Crystal record: B2Al2NAs3 (C2)

This crystal was built from Ga2Al2NP3 (C2; itself made from GaP by substitution) by replacing Ga by B, then replacing P by As.

Method
HSE06: hybrid DFT (our DFT code), gave the structure
r2SCAN: meta-GGA DFT (our DFT code), relaxed for itself
RPA@r2SCAN: random-phase approximation (VASP), at the HSE06 geometry

Computing times, on virtual CPUs of a shared AMD EPYC server
Method | k-points | One run
HSE06 (our DFT code) | 6×6×6 | 81 s on 2 CPUs
r2SCAN (our DFT code) | 6×6×6 | 82 s on 1 CPU
SCAN (GPAW) | 6×6×6 | not given
MS1 (VASP) | 6×6×6 | not given
HISS (our DFT code) | 3×3×3 | 44 s on 1 CPU
RPA@r2SCAN (VASP) | n/a | not given
One run is the wall time to compute the 8-atom cell from scratch, at fixed geometry with those k-points, plus any analysis of its bands, orbitals and charges, which differs between methods. Semilocal runs correct the energies, forces and stresses of HISS (our DFT code) for a coarse k-mesh, and a single run's time leaves them out. The RPA's time for a cell covers about twenty starts of its program, on the primitive cell and several k-meshes, which count as one run.

The RPA's numerical error is about 5 meV per atom in a crystal with a clear gap and 15 in one without, or at times three times that, so it doesn't resolve smaller differences.

Structure
The crystal is monoclinic (C2). Its primitive cell in fractional coordinates:
a, b, c = 5.938, 5.938, 5.015 Å; α, β, γ = 116.98°, 116.98°, 50.03°
N 0.9275 0.0725 0.5
Al 0.568 0.2111 0.603
Al 0.7889 0.432 0.397
As 0.3126 0.6874 0
As 0.6167 0.8774 0.7989
As 0.1226 0.3833 0.2011
B 0.1884 0.0246 0.8045
B 0.9754 0.8116 0.1955

Al has 3 As at 2.38 to 2.53 and 1 N at 1.96 Å; B has 3 As at 2.10 to 2.18 and 1 N at 1.58 Å.

Stability
At 0 K, HSE06 finds no imaginary vibration at the zone centre.

Properties
Band gap (eV): HSE06 gives 0.58, r2SCAN gives 0.38
Formation energy (eV/atom): HSE06 gives −0.272, r2SCAN gives −0.284, RPA@r2SCAN gives −0.309
Volume per atom (Å³): HSE06 gives 14.66, r2SCAN gives 14.79
Harmonic-mean electron mass (m_e): r2SCAN gives 0.263
Harmonic-mean hole mass (m_e): r2SCAN gives 0.26

LDA in the program GPAW disagrees on the band gap, giving 0.00 eV. The hybrid HISS in our DFT code disagrees on the band gap, giving 0.95 eV. The cohesive energies that follow leave out zero-point motion and spin-orbit coupling. Auxiliary-field quantum Monte Carlo (AFQMC, in our DFT code with VASP) gives a cohesive energy of 4.39 ± 0.05 eV/atom at the HSE06 geometry, while PBEsol gives 4.80, r2SCAN gives 4.40, Hartree-Fock gives 2.50 and the RPA on Hartree-Fock's orbitals gives 4.02.